Relaxed structures: Cd2Hg2SSe3

In Cd2Hg2SSe3, every Cd atom was replaced by Mg, Zn or Pb. Each began in the structure of Cd2Hg2SSe3, and the atoms and the lattice relaxed within its symmetry.

Mg2Hg2SSe3 (P3m1), relaxed in PBEsol (VASP):
{"group": "P3m1", "cell": {"a": 4.245, "c": 13.674}, "sites": [["Hg", "1c", "2/3", "1/3", 0.2549], ["Hg", "1c", "2/3", "1/3", 0.7428], ["Mg", "1b", "1/3", "2/3", 0.5056], ["Mg", "1b", "1/3", "2/3", 0.994], ["S", "1b", "1/3", "2/3", 0.6851], ["Se", "1b", "1/3", "2/3", 0.1831], ["Se", "1c", "2/3", "1/3", 0.4486], ["Se", "1c", "2/3", "1/3", 0.9376]]}

Pb2Hg2SSe3 (P3m1), unstable to distortion according to a learned potential, relaxed in PBEsol (VASP):
{"group": "P3m1", "cell": {"a": 4.272, "c": 16.296}, "sites": [["Hg", "1c", "2/3", "1/3", 0.2545], ["Hg", "1c", "2/3", "1/3", 0.7431], ["Pb", "1b", "1/3", "2/3", 0.002], ["Pb", "1b", "1/3", "2/3", 0.5112], ["S", "1b", "1/3", "2/3", 0.7043], ["Se", "1b", "1/3", "2/3", 0.2004], ["Se", "1c", "2/3", "1/3", 0.4227], ["Se", "1c", "2/3", "1/3", 0.9136]]}

Zn2Hg2SSe3 (P3m1), held on the lattice of Cd2Hg2SSe3, relaxed in PBEsol (VASP):
{"group": "P3m1", "cell": {"a": 4.283, "c": 13.975}, "sites": [["Hg", "1c", "2/3", "1/3", 0.2557], ["Hg", "1c", "2/3", "1/3", 0.7441], ["S", "1b", "1/3", "2/3", 0.6784], ["Se", "1b", "1/3", "2/3", 0.1776], ["Se", "1c", "2/3", "1/3", 0.4507], ["Se", "1c", "2/3", "1/3", 0.9405], ["Zn", "1b", "1/3", "2/3", 0.5079], ["Zn", "1b", "1/3", "2/3", 0.9967]]}

Zn2Hg2SSe3 (P3m1), held on the lattice of Cd2Hg2SSe3, relaxed in r2SCAN (VASP):
{"group": "P3m1", "cell": {"a": 4.319, "c": 14.082}, "sites": [["Hg", "1c", "2/3", "1/3", 0.2556], ["Hg", "1c", "2/3", "1/3", 0.7448], ["S", "1b", "1/3", "2/3", 0.6776], ["Se", "1b", "1/3", "2/3", 0.1769], ["Se", "1c", "2/3", "1/3", 0.4508], ["Se", "1c", "2/3", "1/3", 0.9409], ["Zn", "1b", "1/3", "2/3", 0.5079], ["Zn", "1b", "1/3", "2/3", 0.9972]]}
